Relaxed structures: InGa5N6

One point defect at a time was put into InGa5N6: N vacancy (site 2 of 6); N vacancy (site 5 of 6); Ga vacancy (site 2 of 5). The perfect cell has 36 atoms. Its lattice was held, and the atoms relaxed.

A neutral N vacancy (site 2 of 6) in InGa5N6 (P3m1), 36-atom cell, relaxed in PBE (VASP):
{"group": "P31m", "cell": {"a": 5.673, "c": 16.088}, "sites": [["Ga", "1a", 0, 0, 0.0063], ["Ga", "1a", 0, 0, 0.3245], ["Ga", "1a", 0, 0, 0.676], ["Ga", "2b", "1/3", "2/3", 0.3227], ["Ga", "2b", "1/3", "2/3", 0.677], ["Ga", "2b", "1/3", "2/3", 0.9996], ["Ga", "3c", 0, 0.331, 0.8387], ["Ga", "3c", 0, 0.3331, 0.1605], ["In", "3c", 0, 0.3343, 0.5006], ["N", "1a", 0, 0, 0.4445], ["N", "1a", 0, 0, 0.7992], ["N", "2b", "1/3", "2/3", 0.1216], ["N", "2b", "1/3", "2/3", 0.4429], ["N", "2b", "1/3", "2/3", 0.8008], ["N", "3c", 0, 0.3309, 0.9625], ["N", "3c", 0, 0.3312, 0.2826], ["N", "3c", 0, 0.3341, 0.6378]]}

A neutral N vacancy (site 5 of 6) in InGa5N6 (P3m1), 36-atom cell, relaxed in PBE (VASP):
{"group": "P31m", "cell": {"a": 5.673, "c": 16.088}, "sites": [["Ga", "1a", 0, 0, 0.1625], ["Ga", "1a", 0, 0, 0.8439], ["Ga", "2b", "1/3", "2/3", 0.1607], ["Ga", "2b", "1/3", "2/3", 0.8382], ["Ga", "3c", 0, 0.666, 0.3237], ["Ga", "3c", 0, 0.6688, 0.9985], ["Ga", "3c", 0, 0.6691, 0.6769], ["In", "1a", 0, 0, 0.4998], ["In", "2b", "1/3", "2/3", 0.5015], ["N", "1a", 0, 0, 0.2843], ["N", "1a", 0, 0, 0.6371], ["N", "2b", "1/3", "2/3", 0.2829], ["N", "2b", "1/3", "2/3", 0.6392], ["N", "2b", "1/3", "2/3", 0.9602], ["N", "3c", 0, 0.6653, 0.4443], ["N", "3c", 0, 0.6689, 0.1211], ["N", "3c", 0, 0.6692, 0.801]]}

A neutral Ga vacancy (site 2 of 5) in InGa5N6 (P3m1), 36-atom cell, spin-polarized, relaxed in PBE (VASP):
{"group": "P31m", "cell": {"a": 5.673, "c": 16.088}, "sites": [["Ga", "1a", 0, 0, 0.0006], ["Ga", "1a", 0, 0, 0.6767], ["Ga", "2b", "1/3", "2/3", 0.3285], ["Ga", "2b", "1/3", "2/3", 0.6774], ["Ga", "2b", "1/3", "2/3", 0.9985], ["Ga", "3c", 0, 0.3325, 0.8381], ["Ga", "3c", 0, 0.336, 0.1606], ["In", "3c", 0, 0.3249, 0.502], ["N", "1a", 0, 0, 0.1246], ["N", "1a", 0, 0, 0.4427], ["N", "1a", 0, 0, 0.7992], ["N", "2b", "1/3", "2/3", 0.1199], ["N", "2b", "1/3", "2/3", 0.4481], ["N", "2b", "1/3", "2/3", 0.7999], ["N", "3c", 0, 0.3321, 0.9605], ["N", "3c", 0, 0.3345, 0.6389], ["N", "3c", 0, 0.3898, 0.2792]]}
